Orthorhombic SrCo4InO7 from first principles

The starting structure is that of BaCo4InO7 (P63mc), with Ba replaced by Sr.

Method
VASP relaxed the atoms and the lattice in PBE+U, with PBE PAW potentials (O, Co, Sr_sv, In_d), a 520 eV cutoff, Gaussian smearing of 0.05 eV, U = 3.32 eV on Co d and 4×4×2 k-points along the computed cell's own vectors. r2SCAN was run once at that geometry, with no U, from the same starting spins. The spins are collinear and spin–orbit coupling is left out, so no moment has an orbital part. An atom's moment is the part within a sphere round it, so the atoms' moments needn't add up to the cell's. In a test, such moments on V to Ni lay typically 0.2 to 0.4 μB from measured ordered moments. In a test, a search of spin orders like the one below ended with antiparallel spins for three in four known antiferromagnets, and with parallel ones for seven in eight ferromagnets.

Computing times, on virtual CPUs of a shared Intel Xeon server
Method | k-points | Work | Runs | Total CPU time
PBE+U (VASP) | 4×4×2 | 1 cell of 26 atoms, relaxed | 58 | 66 h
r2SCAN (VASP) | 4×4×2 | 1 cell of 26 atoms, fixed geometry | 1 | 2.4 h
A total includes any relaxation, mostly from another method's geometry, and further runs for band edges, spin states, other properties or references, whose cells and meshes can differ.

A machine-learned potential finds that the relaxed structure, once disturbed, distorts and gains about 24 meV per atom or more. The PBE+U formation energy is against the pure elements, each relaxed by the same method but with no U on Co. It includes the fitted corrections of Wang et al. (2021) that the Materials Project uses: −0.687 eV for each O and −1.638 eV for each Co. In a test on known compounds, such values lay typically 0.05 eV per atom from measured enthalpies, and over 0.18 in one case of ten. It doesn't show whether the crystal is stable against other compounds.

Structure
The crystal is orthorhombic, Cmc21 (No. 36), with a = 6.311 Å, b = 10.712 Å, c = 10.214 Å. These and the sites are of the conventional cell, and the computed one has 26 atoms.

Element | Site | Position | Spin moment in PBE+U (μB) | Spin moment in r2SCAN (μB)
O | 8b | 0.2611, 0.0663, 0.4891 | 0.14 | 0.09
O | 4a | 0, 0.1651, 0.0106 | 0.21 | 0.24
O | 4a | 0, 0.0109, 0.2545 | 0.10 | 0.08
O | 8b | 0.2290, 0.2803, 0.2832 | 0.01 | 0.02
O | 4a | 0, 0.5449, 0.2151 | −0.09 | −0.15
Co | 8b | 0.2417, 0.4320, 0.1822 | −2.57 | −2.50
Co | 4a | 0, 0.1882, 0.2004 | 2.63 | 2.59
Co | 4a | 0, 0.0001, 0.9403 | 2.95 | 2.80
Sr | 4a | 0, 0.3614, 0.4781 | 0.00 | 0.00
In | 4a | 0, 0.6834, 0.3687 | 0.01 | 0.00

Results
Net spin moment of the 26-atom cell: PBE+U gives 2.00 μB, r2SCAN gives 1.58 μB
Formation energy: PBE+U gives −1.704 eV/atom
Volume: PBE+U gives 13.28 Å³ per atom

In PBE+U the state given has antiparallel spins that don't cancel, and a gap at the computed k-points. Its spins started with sizes of 0.6 μB on Co. The crystal was first relaxed from a start with parallel spins, and two other patterns of signs were then tried at that geometry. The lower lay 82 meV per atom of Co below the first state, so it was relaxed in its turn and is the one given. The first had parallel spins, with a net moment of 22.00 μB for this cell. An order that wasn't tried may lie lower. The relaxation kept the symmetry of the atoms and their starting spins. Any distortions of under 0.02 Å were then averaged out. The crystal started in the space group P63mc and ended in Cmc21. That change may belong to this one state at 0 K, and need not be seen in a sample.